Relaxed structures: PbSnBr2I2

Biaxial strain was applied to PbSnBr2I2 in the (001) plane. Positive strain is tensile. Indices refer to the conventional cell of the ordered crystal (Pm). The atoms and the rest of the lattice relaxed, so that the only stress is the imposed one.

PbSnBr2I2 (Pm), +0.8% biaxial strain in the (001) plane, relaxed in rev-vdW-DF2 (Quantum ESPRESSO):
{"group": "Pm", "cell": {"a": 7.752, "b": 4.483, "c": 33.266, "beta": 90.47}, "sites": [["Br", "1a", 0.0014, 0, 0.5944], ["Br", "1a", 0.6517, 0, 0.6966], ["Br", "1a", 0.6563, 0, 0.4968], ["Br", "1a", 0.6572, 0, 0.8892], ["Br", "1a", 0.6577, 0, 0.3036], ["Br", "1a", 0.9955, 0, 0.9885], ["Br", "1b", 0.1649, 0.5, 0.8883], ["Br", "1b", 0.1918, 0.5, 0.4978], ["Br", "1b", 0.4949, 0.5, 0.7954], ["Br", "1b", 0.5097, 0.5, 0.4049], ["I", "1a", 0.001, 0, 0.4104], ["I", "1a", 0.3447, 0, 0.2042], ["I", "1a", 0.667, 0, 0.0903], ["I", "1a", 0.987, 0, 0.8007], ["I", "1b", 0.1576, 0.5, 0.6902], ["I", "1b", 0.1632, 0.5, 0.09], ["I", "1b", 0.1813, 0.5, 0.2993], ["I", "1b", 0.4994, 0.5, 0.996], ["I", "1b", 0.5208, 0.5, 0.6034], ["I", "1b", 0.8272, 0.5, 0.206], ["Pb", "1a", 0.0006, 0, 0.1487], ["Pb", "1a", 0.3268, 0, 0.9383], ["Pb", "1b", 0.8315, 0.5, 0.3528], ["Pb", "1b", 0.8315, 0.5, 0.938], ["Pb", "1b", 0.8436, 0.5, 0.5439], ["Sn", "1a", 0.3295, 0, 0.7464], ["Sn", "1a", 0.3431, 0, 0.5474], ["Sn", "1a", 0.3464, 0, 0.3565], ["Sn", "1b", 0.5012, 0.5, 0.1468], ["Sn", "1b", 0.8154, 0.5, 0.7452]]}

PbSnBr2I2 (Pm), +1.6% biaxial strain in the (001) plane, relaxed in rev-vdW-DF2 (Quantum ESPRESSO):
{"group": "Pm", "cell": {"a": 7.813, "b": 4.519, "c": 32.944, "beta": 90.47}, "sites": [["Br", "1a", 0.6495, 0, 0.6968], ["Br", "1a", 0.6535, 0, 0.4969], ["Br", "1a", 0.6564, 0, 0.8893], ["Br", "1a", 0.6565, 0, 0.304], ["Br", "1a", 0.9947, 0, 0.9882], ["Br", "1a", 0.9983, 0, 0.594], ["Br", "1b", 0.1649, 0.5, 0.8883], ["Br", "1b", 0.1938, 0.5, 0.4981], ["Br", "1b", 0.4974, 0.5, 0.7953], ["Br", "1b", 0.5117, 0.5, 0.4049], ["I", "1a", 0.3453, 0, 0.2041], ["I", "1a", 0.6679, 0, 0.0904], ["I", "1a", 0.985, 0, 0.8006], ["I", "1a", 0.9995, 0, 0.4105], ["I", "1b", 0.1601, 0.5, 0.6903], ["I", "1b", 0.1626, 0.5, 0.0901], ["I", "1b", 0.183, 0.5, 0.2997], ["I", "1b", 0.4993, 0.5, 0.9957], ["I", "1b", 0.5232, 0.5, 0.6033], ["I", "1b", 0.8269, 0.5, 0.2061], ["Pb", "1a", 0.0007, 0, 0.1488], ["Pb", "1a", 0.3262, 0, 0.9381], ["Pb", "1b", 0.8312, 0.5, 0.9377], ["Pb", "1b", 0.8315, 0.5, 0.3528], ["Pb", "1b", 0.8433, 0.5, 0.5435], ["Sn", "1a", 0.3304, 0, 0.7464], ["Sn", "1a", 0.3435, 0, 0.5475], ["Sn", "1a", 0.3476, 0, 0.3569], ["Sn", "1b", 0.5015, 0.5, 0.1468], ["Sn", "1b", 0.8146, 0.5, 0.7452]]}

PbSnBr2I2 (Pm), +2.4% biaxial strain in the (001) plane, relaxed in rev-vdW-DF2 (Quantum ESPRESSO):
{"group": "Pm", "cell": {"a": 7.874, "b": 4.554, "c": 32.642, "beta": 90.63}, "sites": [["Br", "1a", 0.6395, 0, 0.697], ["Br", "1a", 0.6521, 0, 0.8903], ["Br", "1a", 0.6537, 0, 0.4964], ["Br", "1a", 0.6558, 0, 0.3039], ["Br", "1a", 0.9917, 0, 0.9884], ["Br", "1a", 0.9989, 0, 0.5931], ["Br", "1b", 0.1601, 0.5, 0.8885], ["Br", "1b", 0.1982, 0.5, 0.4975], ["Br", "1b", 0.5042, 0.5, 0.7958], ["Br", "1b", 0.5188, 0.5, 0.4046], ["I", "1a", 0.3458, 0, 0.204], ["I", "1a", 0.6674, 0, 0.0907], ["I", "1a", 0.976, 0, 0.8004], ["I", "1a", 0.9997, 0, 0.41], ["I", "1b", 0.1604, 0.5, 0.0906], ["I", "1b", 0.1666, 0.5, 0.6909], ["I", "1b", 0.1889, 0.5, 0.3], ["I", "1b", 0.4952, 0.5, 0.9958], ["I", "1b", 0.5285, 0.5, 0.6024], ["I", "1b", 0.8262, 0.5, 0.2065], ["Pb", "1a", 0.3217, 0, 0.9383], ["Pb", "1a", 0.9996, 0, 0.1492], ["Pb", "1b", 0.8274, 0.5, 0.9383], ["Pb", "1b", 0.8347, 0.5, 0.3521], ["Pb", "1b", 0.8462, 0.5, 0.5426], ["Sn", "1a", 0.3306, 0, 0.7472], ["Sn", "1a", 0.3473, 0, 0.5468], ["Sn", "1a", 0.3525, 0, 0.3572], ["Sn", "1b", 0.5009, 0.5, 0.1469], ["Sn", "1b", 0.8113, 0.5, 0.7449]]}

PbSnBr2I2 (Pm), +2.4% biaxial strain in the (001) plane, other dimensions held, relaxed in rev-vdW-DF2 (Quantum ESPRESSO):
{"group": "Pm", "cell": {"a": 7.875, "b": 4.554, "c": 33.556, "beta": 90.47}, "sites": [["Br", "1a", 0.003, 0, 0.5916], ["Br", "1a", 0.6392, 0, 0.6981], ["Br", "1a", 0.6521, 0, 0.8918], ["Br", "1a", 0.6582, 0, 0.4969], ["Br", "1a", 0.6597, 0, 0.3047], ["Br", "1a", 0.9904, 0, 0.9878], ["Br", "1b", 0.1579, 0.5, 0.8904], ["Br", "1b", 0.1948, 0.5, 0.4979], ["Br", "1b", 0.5043, 0.5, 0.7947], ["Br", "1b", 0.5169, 0.5, 0.4029], ["I", "1a", 0.0026, 0, 0.4085], ["I", "1a", 0.3444, 0, 0.2032], ["I", "1a", 0.6666, 0, 0.0921], ["I", "1a", 0.9749, 0, 0.7997], ["I", "1b", 0.1634, 0.5, 0.0921], ["I", "1b", 0.1678, 0.5, 0.6921], ["I", "1b", 0.1881, 0.5, 0.3002], ["I", "1b", 0.4925, 0.5, 0.9955], ["I", "1b", 0.524, 0.5, 0.6009], ["I", "1b", 0.8277, 0.5, 0.2052], ["Pb", "1a", 0.0001, 0, 0.1491], ["Pb", "1a", 0.3205, 0, 0.9389], ["Pb", "1b", 0.8255, 0.5, 0.939], ["Pb", "1b", 0.8362, 0.5, 0.3523], ["Pb", "1b", 0.8456, 0.5, 0.5427], ["Sn", "1a", 0.3311, 0, 0.7469], ["Sn", "1a", 0.3463, 0, 0.5458], ["Sn", "1a", 0.3529, 0, 0.356], ["Sn", "1b", 0.5014, 0.5, 0.1474], ["Sn", "1b", 0.8117, 0.5, 0.7455]]}
